Relaxed structures: Rh5AgIn4

Films of Rh5AgIn4 were cut with (110) or (101) faces. Each has the bulk's composition, and bare surfaces. Indices refer to the conventional cell of the ordered crystal (P4/mmm). On the cubic axes of the simpler crystal in which Ag and In aren't told apart, (110) is of the type {110} and (101) is of the type {510}. The in-plane lattice was held at the bulk's, and all atoms relaxed.

Rh5AgIn4 (P4/mmm), relaxed in PBEsol:
{"group": "P4/mmm", "cell": {"a": 3.186, "c": 15.762}, "sites": [["Ag", "1d", 0.5, 0.5, 0.5], ["In", "2h", 0.5, 0.5, 0.1017], ["In", "2h", 0.5, 0.5, 0.3061], ["Rh", "1a", 0, 0, 0], ["Rh", "2g", 0, 0, 0.2004], ["Rh", "2g", 0, 0, 0.3988]]}

Rh5AgIn4 (P4/mmm), relaxed in r2SCAN+rVV10:
{"group": "P4/mmm", "cell": {"a": 3.187, "c": 15.821}, "sites": [["Ag", "1d", 0.5, 0.5, 0.5], ["In", "2h", 0.5, 0.5, 0.1016], ["In", "2h", 0.5, 0.5, 0.3055], ["Rh", "1a", 0, 0, 0], ["Rh", "2g", 0, 0, 0.1999], ["Rh", "2g", 0, 0, 0.3977]]}

The (110) surface of Rh5AgIn4 (P4/mmm), 9.0 Å film, relaxed in r2SCAN:
40
Lattice="15.8971 0 0 0 4.5248 0 0 0 19.7589" pbc="T T F"
In 1.607 0 6.34
In 4.835 0 6.311
In 11.062 0 6.311
In 14.29 0 6.34
Ag 7.949 0 6.444
Rh 0 2.262 6.621
Rh 3.181 2.262 6.627
Rh 12.716 2.262 6.627
Rh 6.316 2.262 6.68
Rh 9.581 2.262 6.68
Rh 0 0 8.748
Rh 3.151 0 8.736
Rh 6.274 0 8.652
Rh 9.623 0 8.652
Rh 12.746 0 8.736
In 1.595 2.262 8.768
In 4.802 2.262 8.808
In 11.095 2.262 8.808
In 14.302 2.262 8.768
Ag 7.949 2.262 8.86
Ag 7.949 0 10.899
In 1.595 0 10.991
In 4.802 0 10.951
In 11.095 0 10.951
In 14.302 0 10.991
Rh 0 2.262 11.011
Rh 3.151 2.262 11.023
Rh 12.746 2.262 11.023
Rh 6.274 2.262 11.107
Rh 9.623 2.262 11.107
Rh 0 0 13.138
Rh 3.181 0 13.132
Rh 6.316 0 13.079
Rh 9.581 0 13.079
Rh 12.716 0 13.132
Ag 7.949 2.262 13.315
In 1.607 2.262 13.419
In 4.835 2.262 13.448
In 11.062 2.262 13.448
In 14.29 2.262 13.419

The (110) surface of Rh5AgIn4 (P4/mmm), 9.0 Å film, relaxed in PBEsol:
40
Lattice="15.7616 0 0 0 4.5059 0 0 0 19.7589" pbc="T T F"
In 1.599 0 6.349
In 4.804 0 6.302
In 10.957 0 6.302
In 14.163 0 6.349
Ag 7.881 0 6.374
Rh 0 2.253 6.649
Rh 3.18 2.253 6.657
Rh 6.308 2.253 6.711
Rh 9.453 2.253 6.711
Rh 12.582 2.253 6.657
Rh 6.28 0 8.599
Rh 9.482 0 8.599
Rh 0 0 8.747
Rh 3.152 0 8.73
Rh 12.61 0 8.73
In 1.592 2.253 8.784
In 4.795 2.253 8.836
In 10.966 2.253 8.836
In 14.169 2.253 8.784
Ag 7.881 2.253 8.904
In 4.795 0 10.923
Ag 7.881 0 10.855
In 10.966 0 10.923
In 1.592 0 10.975
In 14.169 0 10.975
Rh 0 2.253 11.012
Rh 3.152 2.253 11.029
Rh 12.61 2.253 11.029
Rh 6.28 2.253 11.16
Rh 9.482 2.253 11.16
Rh 6.308 0 13.048
Rh 9.453 0 13.048
Rh 0 0 13.11
Rh 3.18 0 13.102
Rh 12.582 0 13.102
In 1.599 2.253 13.41
Ag 7.881 2.253 13.385
In 14.163 2.253 13.41
In 4.804 2.253 13.457
In 10.957 2.253 13.457

The (101) surface of Rh5AgIn4 (P4/mmm), 9.4 Å film, relaxed in r2SCAN:
30
Lattice="16.2158 0 0 0 3.1995 0 0 0 21.7369" pbc="T T F"
In 1.098 1.6 6.573
Rh 9.4 0 6.686
In 4.441 1.6 7.229
Rh 12.401 0 7.283
Ag 7.32 1.6 7.507
Rh 15.626 0 7.853
Rh 2.515 0 8.35
In 10.557 1.6 8.36
In 13.715 1.6 8.914
Rh 5.587 0 8.998
Rh 8.632 0 9.448
In 0.638 1.6 9.67
Rh 11.805 0 10.272
In 3.865 1.6 10.367
Rh 14.943 0 10.868
Ag 6.835 1.6 10.868
In 9.804 1.6 11.37
Rh 1.864 0 11.465
In 13.031 1.6 12.067
Rh 5.037 0 12.289
Rh 8.082 0 12.739
In 16.17 1.6 12.823
Rh 11.154 0 13.387
In 3.112 1.6 13.377
Rh 14.259 0 13.884
Ag 6.349 1.6 14.23
Rh 1.268 0 14.454
In 9.228 1.6 14.508
Rh 4.27 0 15.051
In 12.571 1.6 15.164

The (101) surface of Rh5AgIn4 (P4/mmm), 9.4 Å film, relaxed in PBEsol:
30
Lattice="16.0804 0 0 0 3.1862 0 0 0 21.7369" pbc="T T F"
In 1.106 1.593 6.593
Rh 9.312 0 6.707
In 4.419 1.593 7.235
Rh 12.294 0 7.296
Ag 7.257 1.593 7.491
Rh 15.493 0 7.862
Rh 2.514 0 8.377
In 10.466 1.593 8.384
In 13.595 1.593 8.929
Rh 5.576 0 9
Rh 8.519 0 9.43
In 0.636 1.593 9.669
Rh 11.694 0 10.284
In 3.858 1.593 10.373
Rh 14.818 0 10.868
Ag 6.778 1.593 10.868
In 9.697 1.593 11.364
Rh 1.861 0 11.453
In 12.919 1.593 12.068
Rh 5.036 0 12.306
Rh 7.979 0 12.736
In 16.041 1.593 12.808
Rh 11.041 0 13.36
In 3.09 1.593 13.353
Rh 14.143 0 13.875
Ag 6.298 1.593 14.246
Rh 1.261 0 14.441
In 9.136 1.593 14.502
Rh 4.243 0 15.03
In 12.449 1.593 15.143

The (101) surface of Rh5AgIn4 (P4/mmm), 9.4 Å film, relaxed in r2SCAN+rVV10:
30
Lattice="16.139 0 0 0 3.1865 0 0 0 21.7369" pbc="T T F"
In 1.096 1.593 6.58
Rh 9.366 0 6.692
In 4.43 1.593 7.23
Rh 12.347 0 7.287
Ag 7.293 1.593 7.513
Rh 15.542 0 7.855
Rh 2.508 0 8.359
In 10.509 1.593 8.375
In 13.645 1.593 8.929
Rh 5.571 0 9.003
Rh 8.587 0 9.453
In 0.634 1.593 9.665
Rh 11.748 0 10.28
In 3.85 1.593 10.362
Rh 14.872 0 10.868
Ag 6.802 1.593 10.868
In 9.755 1.593 11.375
Rh 1.857 0 11.457
In 12.971 1.593 12.072
Rh 5.018 0 12.284
Rh 8.033 0 12.734
In 16.099 1.593 12.808
Rh 11.096 0 13.378
In 3.095 1.593 13.362
Rh 14.201 0 13.882
Ag 6.312 1.593 14.224
Rh 1.257 0 14.45
In 9.175 1.593 14.507
Rh 4.238 0 15.045
In 12.509 1.593 15.157
